Relaxed structures: ZnS

Biaxial strain was applied to ZnS in the (0001) plane. Positive strain is tensile. The atoms and the rest of the lattice relaxed, so that the only stress is the imposed one.

ZnS (P3m1), -1.2% biaxial strain in the (0001) plane, relaxed in r2SCAN (VASP):
{"group": "P3m1", "cell": {"a": 3.763, "c": 25.081}, "sites": [["S", "1a", 0, 0, 0.3433], ["S", "1a", 0, 0, 0.7181], ["S", "1a", 0, 0, 0.9685], ["S", "1b", "1/3", "2/3", 0.0934], ["S", "1b", "1/3", "2/3", 0.4682], ["S", "1b", "1/3", "2/3", 0.8432], ["S", "1c", "2/3", "1/3", 0.2184], ["S", "1c", "2/3", "1/3", 0.5932], ["Zn", "1a", 0, 0, 0.2506], ["Zn", "1a", 0, 0, 0.6253], ["Zn", "1a", 0, 0, 0.8756], ["Zn", "1b", "1/3", "2/3", 0.0007], ["Zn", "1b", "1/3", "2/3", 0.3755], ["Zn", "1b", "1/3", "2/3", 0.7504], ["Zn", "1c", "2/3", "1/3", 0.1256], ["Zn", "1c", "2/3", "1/3", 0.5004]]}

ZnS (P3m1), -2.4% biaxial strain in the (0001) plane, relaxed in r2SCAN (VASP):
{"group": "P3m1", "cell": {"a": 3.718, "c": 25.269}, "sites": [["S", "1a", 0, 0, 0.3428], ["S", "1a", 0, 0, 0.7177], ["S", "1a", 0, 0, 0.968], ["S", "1b", "1/3", "2/3", 0.0929], ["S", "1b", "1/3", "2/3", 0.4678], ["S", "1b", "1/3", "2/3", 0.8428], ["S", "1c", "2/3", "1/3", 0.2179], ["S", "1c", "2/3", "1/3", 0.5927], ["Zn", "1a", 0, 0, 0.251], ["Zn", "1a", 0, 0, 0.6259], ["Zn", "1a", 0, 0, 0.8761], ["Zn", "1b", "1/3", "2/3", 0.0011], ["Zn", "1b", "1/3", "2/3", 0.3759], ["Zn", "1b", "1/3", "2/3", 0.7509], ["Zn", "1c", "2/3", "1/3", 0.126], ["Zn", "1c", "2/3", "1/3", 0.5009]]}

ZnS (P3m1), -3.6% biaxial strain in the (0001) plane, relaxed in r2SCAN (VASP):
{"group": "P3m1", "cell": {"a": 3.672, "c": 25.478}, "sites": [["S", "1a", 0, 0, 0.3423], ["S", "1a", 0, 0, 0.7172], ["S", "1a", 0, 0, 0.9675], ["S", "1b", "1/3", "2/3", 0.0925], ["S", "1b", "1/3", "2/3", 0.4673], ["S", "1b", "1/3", "2/3", 0.8423], ["S", "1c", "2/3", "1/3", 0.2174], ["S", "1c", "2/3", "1/3", 0.5922], ["Zn", "1a", 0, 0, 0.2515], ["Zn", "1a", 0, 0, 0.6263], ["Zn", "1a", 0, 0, 0.8766], ["Zn", "1b", "1/3", "2/3", 0.0016], ["Zn", "1b", "1/3", "2/3", 0.3764], ["Zn", "1b", "1/3", "2/3", 0.7514], ["Zn", "1c", "2/3", "1/3", 0.1265], ["Zn", "1c", "2/3", "1/3", 0.5014]]}

ZnS (P3m1), -3.6% biaxial strain in the (0001) plane, relaxed in PBE (VASP):
{"group": "P3m1", "cell": {"a": 3.711, "c": 25.729}, "sites": [["S", "1a", 0, 0, 0.3424], ["S", "1a", 0, 0, 0.7173], ["S", "1a", 0, 0, 0.9676], ["S", "1b", "1/3", "2/3", 0.0925], ["S", "1b", "1/3", "2/3", 0.4674], ["S", "1b", "1/3", "2/3", 0.8424], ["S", "1c", "2/3", "1/3", 0.2174], ["S", "1c", "2/3", "1/3", 0.5923], ["Zn", "1a", 0, 0, 0.2514], ["Zn", "1a", 0, 0, 0.6263], ["Zn", "1a", 0, 0, 0.8765], ["Zn", "1b", "1/3", "2/3", 0.0016], ["Zn", "1b", "1/3", "2/3", 0.3764], ["Zn", "1b", "1/3", "2/3", 0.7513], ["Zn", "1c", "2/3", "1/3", 0.1265], ["Zn", "1c", "2/3", "1/3", 0.5013]]}

ZnS (P3m1), -3.6% biaxial strain in the (0001) plane, other dimensions held, relaxed in r2SCAN (VASP):
{"group": "P3m1", "cell": {"a": 3.672, "c": 24.897}, "sites": [["S", "1a", 0, 0, 0.3428], ["S", "1a", 0, 0, 0.7176], ["S", "1a", 0, 0, 0.968], ["S", "1b", "1/3", "2/3", 0.0929], ["S", "1b", "1/3", "2/3", 0.4677], ["S", "1b", "1/3", "2/3", 0.8427], ["S", "1c", "2/3", "1/3", 0.2179], ["S", "1c", "2/3", "1/3", 0.5927], ["Zn", "1a", 0, 0, 0.2511], ["Zn", "1a", 0, 0, 0.6258], ["Zn", "1a", 0, 0, 0.8761], ["Zn", "1b", "1/3", "2/3", 0.0012], ["Zn", "1b", "1/3", "2/3", 0.376], ["Zn", "1b", "1/3", "2/3", 0.7509], ["Zn", "1c", "2/3", "1/3", 0.1261], ["Zn", "1c", "2/3", "1/3", 0.5009]]}

ZnS (P3m1), -3.6% biaxial strain in the (0001) plane, other dimensions held, relaxed in PBE (VASP):
{"group": "P3m1", "cell": {"a": 3.711, "c": 25.173}, "sites": [["S", "1a", 0, 0, 0.3428], ["S", "1a", 0, 0, 0.7176], ["S", "1a", 0, 0, 0.968], ["S", "1b", "1/3", "2/3", 0.093], ["S", "1b", "1/3", "2/3", 0.4678], ["S", "1b", "1/3", "2/3", 0.8428], ["S", "1c", "2/3", "1/3", 0.2179], ["S", "1c", "2/3", "1/3", 0.5927], ["Zn", "1a", 0, 0, 0.251], ["Zn", "1a", 0, 0, 0.6258], ["Zn", "1a", 0, 0, 0.8761], ["Zn", "1b", "1/3", "2/3", 0.0012], ["Zn", "1b", "1/3", "2/3", 0.376], ["Zn", "1b", "1/3", "2/3", 0.7509], ["Zn", "1c", "2/3", "1/3", 0.1261], ["Zn", "1c", "2/3", "1/3", 0.5009]]}
